Relaxed structures: ZrRuAl

One point defect at a time was put into ZrRuAl: Al vacancy; Zr-on-Al antisite; Zr vacancy. The perfect cell has 27 atoms. Its lattice was held, and the atoms relaxed.

ZrRuAl (P31m), relaxed in r2SCAN:
{"group": "P31m", "cell": {"a": 7.289, "c": 3.322}, "sites": [["Al", "3c", 0, 0.7342, 0.5], ["Ru", "1a", 0, 0, 0.9995], ["Ru", "2b", "1/3", "2/3", 0.5003], ["Zr", "3c", 0, 0.3998, 0]]}

ZrRuAl (P31m), relaxed in PBEsol:
{"group": "P31m", "cell": {"a": 7.25, "c": 3.294}, "sites": [["Al", "3c", 0, 0.2675, 0.5], ["Ru", "1a", 0, 0, 0.0004], ["Ru", "2b", "1/3", "2/3", 0.4999], ["Zr", "3c", 0, 0.6015, 0]]}

A neutral Al vacancy in ZrRuAl (P31m), 27-atom cell, relaxed in r2SCAN:
26
Lattice="7.289 0 3.3215 -3.6445 6.3125 3.3215 -3.6445 -6.3125 3.3215" pbc="T T T"
Al -1 -1.664 1.659
Al 1.941 0.034 1.659
Zr -2.193 -3.812 3.32
Zr 1.39 -2.407 3.332
Zr -2.889 -0.041 3.343
Ru -0.007 0.012 3.332
Zr 4.398 -0.007 3.32
Zr 1.48 2.482 3.343
Zr -2.214 3.836 3.327
Ru 0.023 -4.209 4.981
Ru -3.659 -2.079 4.984
Ru 3.634 -2.124 4.981
Al -0.966 -1.704 5.003
Al -5.365 -0.013 4.962
Al 1.959 -0.015 5.003
Ru -3.628 2.116 4.986
Ru 3.629 2.129 4.984
Ru -0.018 4.2 4.986
Al 2.693 4.64 4.962
Al -0.983 1.703 5.059
Ru 3.639 -6.302 6.637
Zr -2.933 -0.031 6.629
Ru 0.016 -0.027 6.619
Zr 1.493 2.525 6.629
Zr 1.5 -2.598 6.657
Al -0.964 1.67 8.198

A neutral Al vacancy in ZrRuAl (P31m), 27-atom cell, relaxed in PBEsol:
26
Lattice="7.2495 0 3.2937 -3.6248 6.2783 3.2937 -3.6248 -6.2783 3.2937" pbc="T T T"
Al -0.984 -1.667 1.643
Al 1.936 0.019 1.643
Zr -2.203 -3.796 3.296
Zr 1.386 -2.4 3.306
Zr -2.85 -0.019 3.306
Ru -0.013 0.023 3.308
Zr 4.389 0.01 3.296
Zr 1.441 2.458 3.306
Zr -2.19 3.793 3.293
Al 2.658 -4.604 4.838
Ru 0.013 -4.187 4.937
Ru -3.632 -2.059 4.941
Ru 3.62 -2.105 4.937
Al -5.327 -0.017 4.923
Ru -3.617 2.102 4.947
Ru 3.599 2.116 4.941
Ru -0.012 4.183 4.947
Al 2.678 4.605 4.923
Al -0.962 -1.706 4.962
Al 1.958 -0.02 4.962
Al -0.984 1.705 5.014
Ru 3.607 -6.247 6.586
Zr 1.499 -2.596 6.607
Zr -2.905 -0.028 6.575
Ru 0.013 -0.022 6.564
Zr 1.477 2.502 6.575

A neutral Zr-on-Al antisite in ZrRuAl (P31m), 27-atom cell, relaxed in r2SCAN:
27
Lattice="7.289 0 3.3215 -3.6445 6.3125 3.3215 -3.6445 -6.3125 3.3215" pbc="T T T"
Al -1.006 -1.673 1.638
Al 1.952 0.035 1.638
Zr -0.955 1.654 1.687
Zr -2.059 -3.754 3.296
Zr 1.493 -2.586 3.3
Ru 0.048 -0.083 3.325
Zr 4.28 -0.094 3.296
Zr -2.248 3.894 3.345
Ru -3.617 6.265 3.312
Zr -2.992 -0.097 3.352
Zr 1.58 2.543 3.352
Al -0.969 1.678 4.88
Ru 0.038 -4.208 4.999
Ru -3.658 -2.116 4.991
Ru 3.625 -2.137 4.999
Al -0.973 -1.67 4.994
Al -5.347 0.045 4.989
Al 1.933 0.008 4.994
Ru -3.631 2.098 4.952
Ru 3.662 2.11 4.991
Ru -0.001 4.193 4.952
Al 2.635 4.653 4.989
Al 2.671 -4.627 5.074
Zr 1.381 -2.392 6.64
Zr -2.881 0.028 6.645
Ru -0.022 0.038 6.636
Zr 1.416 2.509 6.645

A neutral Zr-on-Al antisite in ZrRuAl (P31m), 27-atom cell, relaxed in PBEsol:
27
Lattice="7.2495 0 3.2937 -3.6248 6.2783 3.2937 -3.6248 -6.2783 3.2937" pbc="T T T"
Al -0.998 -1.671 1.624
Al 1.946 0.029 1.624
Zr -0.949 1.644 1.664
Zr -2.055 -3.741 3.269
Zr 1.475 -2.554 3.278
Zr -2.957 -0.094 3.326
Ru 0.043 -0.075 3.307
Zr 4.267 -0.091 3.269
Zr 1.56 2.514 3.326
Zr -2.233 3.869 3.307
Ru -3.598 6.232 3.276
Al -0.972 1.684 4.848
Al -5.307 0.042 4.94
Ru -3.614 2.093 4.909
Ru -0.006 4.176 4.909
Al 2.617 4.617 4.94
Al 2.651 -4.591 5.024
Ru 0.033 -4.186 4.96
Ru -3.635 -2.101 4.951
Ru 3.609 -2.122 4.96
Al -0.973 -1.675 4.961
Al 1.937 0.005 4.961
Ru 3.637 2.098 4.951
Zr 1.38 -2.389 6.586
Zr -2.861 0.034 6.588
Ru -0.022 0.039 6.581
Zr 1.401 2.495 6.588

A neutral Zr vacancy in ZrRuAl (P31m), 27-atom cell, relaxed in r2SCAN:
26
Lattice="7.289 0 3.3215 -3.6445 6.3125 3.3215 -3.6445 -6.3125 3.3215" pbc="T T T"
Al -1.015 1.759 1.435
Al -0.981 -1.667 1.626
Al 1.935 0.016 1.626
Zr -2.092 -3.807 3.315
Zr 4.343 -0.091 3.315
Zr -2.875 0.043 3.309
Ru -0.006 0.01 3.338
Zr 1.4 2.511 3.309
Zr -2.183 3.782 3.267
Zr 1.403 -2.43 3.392
Ru -3.652 -2.104 4.946
Ru 3.648 2.111 4.946
Ru 0.018 -4.201 5.012
Ru 3.629 -2.117 5.012
Al -1.007 -1.687 5.049
Al -5.307 -0.015 4.958
Al 1.965 0.029 5.049
Ru -3.576 2.152 4.997
Ru -0.076 4.173 4.997
Al 2.666 4.589 4.958
Al 2.657 -4.603 5.054
Al -0.957 1.657 5.079
Zr -2.902 -0.021 6.67
Ru 0.026 -0.046 6.661
Zr 1.47 2.503 6.67
Ru 0.017 -0.029 9.925

A neutral Zr vacancy in ZrRuAl (P31m), 27-atom cell, relaxed in PBEsol:
26
Lattice="7.2495 0 3.2937 -3.6248 6.2783 3.2937 -3.6248 -6.2783 3.2937" pbc="T T T"
Al -1.014 1.757 1.439
Al -0.967 -1.671 1.608
Al 1.931 0.002 1.608
Zr -2.175 3.767 3.224
Zr -2.089 -3.79 3.289
Zr 4.327 -0.086 3.289
Zr -2.84 0.032 3.284
Ru -0.004 0.007 3.307
Zr 1.392 2.476 3.284
Zr 1.408 -2.439 3.352
Ru -3.606 -2.089 4.914
Al -5.273 -0.031 4.902
Ru -3.574 2.133 4.939
Ru 3.612 2.078 4.914
Ru -0.06 4.162 4.939
Al 2.664 4.551 4.902
Ru 0 -4.188 4.974
Ru 3.627 -2.095 4.974
Al -0.963 -1.692 5.029
Al 1.946 -0.012 5.029
Al -0.97 1.681 4.995
Al 2.615 -4.53 5.057
Zr -2.875 -0.001 6.609
Ru -0.01 0.018 6.622
Zr 1.438 2.489 6.609
Ru 0.013 -0.022 9.836
